Crystal record: Pb2Ge5SeTe6 (R3m)

Pb2Ge5SeTe6 was derived from Sn2Ge5SeTe6 (R3m; itself made from GeTe by substitution) by replacing Sn by Pb.

The geometry is from r2SCAN (VASP, 500 eV cutoff) under symmetry constraints. Single-point runs followed with the hybrid HSE06 (VASP). Values from PBEsol (VASP) and the machine-learned potential PET-OMAD-S follow a separate relaxation.

Computing times, on virtual CPUs of a shared Intel Xeon server
Method | k-points | One run
r2SCAN (VASP) | 7×7×7 | 3.4 min on 16 CPUs
PBEsol (VASP) | 7×7×7 | 4.1 min on 8 CPUs
TPSS (VASP) | 7×7×7 | 43 min on 2 CPUs
HSE06 (VASP) | 4×4×4 | 71 min on 16 CPUs
PET-OMAD-S | n/a | under 1 s on 1 CPU
One run is the wall time to compute the 14-atom cell from scratch, at fixed geometry with those k-points, plus any analysis of its bands, orbitals and charges, which differs between methods.

Spin-orbit coupling is left out of the properties listed below, though the crystal holds Pb and Te.

Property | r2SCAN | HSE06 | PBEsol | PET-OMAD-S
Band gap (eV) | 0.79 | 0.93 | 0.49 | n/a
Formation energy (eV/atom) | −0.168 | n/a | −0.180 | −0.183
Volume per atom (Å³) | 29.31 | n/a | 27.47 | 27.33
Harmonic-mean electron mass (m_e) | 0.267 | n/a | 0.227 | n/a
Harmonic-mean hole mass (m_e) | 0.25 | n/a | n/a | n/a

In r2SCAN the valence edge is mainly Te p and Ge s; the conduction edge is mainly Ge p and Pb p.

At 0 K, PET-OMAD-S finds it unstable against strain.

data_Pb2Ge5SeTe6
_symmetry_space_group_name_H-M 'R3m'
_symmetry_Int_Tables_number 160
_cell_length_a 4.258
_cell_length_b 4.258
_cell_length_c 78.402
_cell_angle_alpha 90
_cell_angle_beta 90
_cell_angle_gamma 120
loop_
_atom_site_label
_atom_site_fract_x
_atom_site_fract_y
_atom_site_fract_z
Ge1 0 0 0.0004
Ge2 0 0 0.7127
Ge3 0 0 0.425
Ge4 0 0 0.1375
Ge5 0 0 0.2884
Se1 0 0 0.4962
Pb1 0 0 0.8488
Pb2 0 0 0.5705
Te1 0 0 0.3611
Te2 0 0 0.0734
Te3 0 0 0.7858
Te4 0 0 0.2145
Te5 0 0 0.9369
Te6 0 0 0.6488